Relaxed structures: Mo4Se5S3

One point defect at a time was put into Mo4Se5S3: Se-on-S antisite (site 1 of 3); Se-on-Mo antisite (site 4 of 4). The perfect cell has 24 atoms. Its lattice was held, and the atoms relaxed.

Mo4Se5S3 (P1), relaxed in r2SCAN+D3(BJ) (VASP):
24
Lattice="6.495 -0.0043 0.0295 3.2438 5.627 0.0295 -3.1908 0.0349 12.7991" pbc="T T T"
Se 1.621 0.936 1.564
Se 4.866 0.933 1.606
Se 3.241 3.748 1.606
Se 6.49 3.748 1.593
Mo 3.223 1.861 3.271
Mo 6.496 1.874 3.283
Mo 4.871 4.69 3.283
Mo 8.092 4.672 3.3
S 1.606 0.928 4.77
S 6.475 3.739 4.799
Se 4.851 0.924 4.954
Se 3.225 3.74 4.954
Se 0.078 1.922 7.898
Se 4.948 4.733 7.927
S 3.317 1.915 8.111
S 1.691 4.73 8.111
Mo -1.556 0.978 9.588
Mo 1.689 0.975 9.604
Mo 0.063 3.79 9.604
Mo 3.313 3.79 9.617
S 0.057 1.91 11.104
S 4.927 4.721 11.133
Se 3.308 1.909 11.309
Se 1.682 4.725 11.309

Mo4Se5S3 (started in P1), relaxed in PBE+D3(BJ) (VASP) (doubtful: it relaxed to a cell whose proportions differ from the given one's by over 8%):
{"group": "Cm", "cell": {"a": 25.634, "b": 3.229, "c": 5.582, "beta": 101.96}, "sites": [["Mo", "2a", 0.1267, 0.5, 0.2907], ["Mo", "2a", 0.1268, 0, 0.7859], ["Mo", "2a", 0.3742, 0.5, 0.2132], ["Mo", "2a", 0.3744, 0, 0.7126], ["S", "2a", 0.1875, 0, 0.5128], ["S", "2a", 0.3139, 0, 0.9879], ["S", "2a", 0.435, 0.5, 0.6035], ["Se", "2a", 0.0585, 0, 0.3902], ["Se", "2a", 0.0594, 0.5, 0.8904], ["Se", "2a", 0.1945, 0.5, 0.0189], ["Se", "2a", 0.3059, 0.5, 0.4824], ["Se", "2a", 0.4425, 0, 0.1117]]}

A neutral Se-on-S antisite (site 1 of 3) in Mo4Se5S3 (P1), 24-atom cell, relaxed in r2SCAN+D3(BJ) (VASP):
24
Lattice="6.495 -0.0043 0.0295 3.2438 5.627 0.0295 -3.1908 0.0349 12.7991" pbc="T T T"
Se 1.618 0.934 1.571
Se 4.869 0.931 1.613
Se 6.49 3.747 1.597
Se 3.241 3.751 1.614
Mo 3.222 1.86 3.274
Mo 6.496 1.875 3.289
Mo 4.872 4.689 3.29
Mo 8.091 4.672 3.307
S 1.607 0.928 4.775
S 6.476 3.738 4.806
Se 4.851 0.924 4.959
Se 3.225 3.738 4.958
Se 0.078 1.922 7.905
Se 4.946 4.732 7.903
S 3.317 1.917 8.086
S 1.693 4.73 8.086
Mo -1.571 0.97 9.568
Mo 1.704 0.966 9.584
Mo 0.063 3.808 9.584
Mo 3.313 3.79 9.597
S 4.927 4.721 11.112
Se 0.057 1.91 11.244
Se 3.308 1.91 11.289
Se 1.683 4.725 11.289

A neutral Se-on-S antisite (site 1 of 3) in Mo4Se5S3 (P1), 24-atom cell, relaxed in PBE+D3(BJ) (VASP) (doubtful: it relaxed to a cell whose proportions differ from the given one's by over 8%):
24
Lattice="6.4488 -0.005 0.03 3.22 5.5873 0.03 -3.1659 0.0363 12.5245" pbc="T T T"
Se 1.606 0.927 1.486
Se 4.835 0.923 1.525
Se 3.217 3.725 1.525
Se 6.445 3.721 1.512
Mo 3.201 1.848 3.205
Mo 6.449 1.86 3.222
Mo 8.034 4.638 3.239
Mo 4.836 4.655 3.223
S 1.596 0.922 4.718
S 6.43 3.711 4.75
Se 4.815 0.917 4.908
Se 3.201 3.711 4.907
Se 0.081 1.911 7.682
Se 4.913 4.701 7.682
S 3.294 1.905 7.869
S 1.682 4.697 7.869
Mo -1.557 0.965 9.36
Mo 1.693 0.96 9.38
Mo 0.063 3.783 9.38
Mo 3.292 3.765 9.392
S 4.892 4.689 10.923
Se 0.058 1.898 11.058
Se 3.286 1.898 11.1
Se 1.672 4.693 11.099

A neutral Se-on-Mo antisite (site 4 of 4) in Mo4Se5S3 (P1), 24-atom cell, relaxed in r2SCAN+D3(BJ) (VASP):
24
Lattice="6.495 -0.0043 0.0295 3.2438 5.627 0.0295 -3.1908 0.0349 12.7991" pbc="T T T"
Se 5.014 0.91 1.493
Se 1.558 0.985 1.513
Se 3.205 3.799 1.584
Se 6.443 3.783 1.604
Se 3.279 1.187 3.312
Mo 6.487 1.921 3.279
Mo 4.768 4.747 3.281
Mo 8.104 4.694 3.291
S 1.505 0.975 4.814
S 6.426 3.762 4.775
Se 3.226 3.771 4.928
Se 5.022 0.868 5.098
Se 0.083 1.957 7.902
Se 4.945 4.766 7.923
S 3.321 1.947 8.114
S 1.692 4.759 8.114
Mo -1.552 1.008 9.588
Mo 1.693 1.006 9.604
Mo 0.063 3.826 9.606
Mo 3.314 3.824 9.618
S 0.061 1.942 11.102
S 4.926 4.753 11.133
Se 3.313 1.942 11.308
Se 1.681 4.757 11.314

A neutral Se-on-Mo antisite (site 4 of 4) in Mo4Se5S3 (P1), 24-atom cell, relaxed in PBE+D3(BJ) (VASP) (doubtful: it relaxed to a cell whose proportions differ from the given one's by over 8%):
24
Lattice="6.4488 -0.005 0.03 3.22 5.5873 0.03 -3.1659 0.0363 12.5245" pbc="T T T"
Se 4.992 0.885 1.38
Se 1.546 0.98 1.423
Se 3.189 3.749 1.513
Se 6.4 3.766 1.515
Se 3.273 1.216 3.235
Mo 6.431 1.915 3.206
Mo 4.743 4.712 3.211
Mo 8.044 4.664 3.225
S 1.49 0.971 4.749
S 6.381 3.743 4.717
Se 3.202 3.74 4.885
Se 4.998 0.854 5.057
Se 0.084 1.946 7.684
Se 4.908 4.732 7.702
S 3.295 1.932 7.899
S 1.675 4.723 7.899
Mo -1.542 1 9.383
Mo 1.679 0.997 9.404
Mo 0.059 3.8 9.407
Mo 3.288 3.798 9.413
S 0.058 1.928 10.912
S 4.886 4.718 10.947
Se 3.29 1.931 11.119
Se 1.665 4.723 11.129
